Relaxed structures: MnPS3

In MnPS3, every S atom was replaced by O, Se or Te. Each began in the structure of MnPS3, and the atoms and the lattice relaxed within its symmetry.

MnPO3 (C2/m), spin-polarized, relaxed in rev-vdW-DF2 (VASP):
{"group": "C2/m", "cell": {"a": 5.112, "b": 8.853, "c": 5.477, "beta": 107.81}, "sites": [["Mn", "4h", 0, 0.333, 0.5], ["O", "4i", 0.2073, 0, 0.2375], ["O", "8j", 0.2403, 0.1499, 0.7518], ["P", "4i", 0.0714, 0, 0.6999]]}

MnPSe3 (C2/m), spin-polarized, relaxed in rev-vdW-DF2 (VASP):
{"group": "C2/m", "cell": {"a": 6.33, "b": 10.982, "c": 6.989, "beta": 107.16}, "sites": [["Mn", "4h", 0, 0.1677, 0.5], ["P", "4i", 0.0545, 0.5, 0.6674], ["Se", "4i", 0.2419, 0, 0.7518], ["Se", "8j", 0.2477, 0.1696, 0.2468]]}

MnPSe3 (C2/m), held on the lattice of MnPS3, spin-polarized, relaxed in rev-vdW-DF2 (VASP):
{"group": "C2/m", "cell": {"a": 5.995, "b": 10.398, "c": 6.698, "beta": 107.16}, "sites": [["Mn", "4h", 0, 0.3326, 0.5], ["P", "4i", 0.0574, 0, 0.6741], ["Se", "4i", 0.2368, 0.5, 0.7694], ["Se", "8j", 0.2353, 0.3243, 0.2304]]}
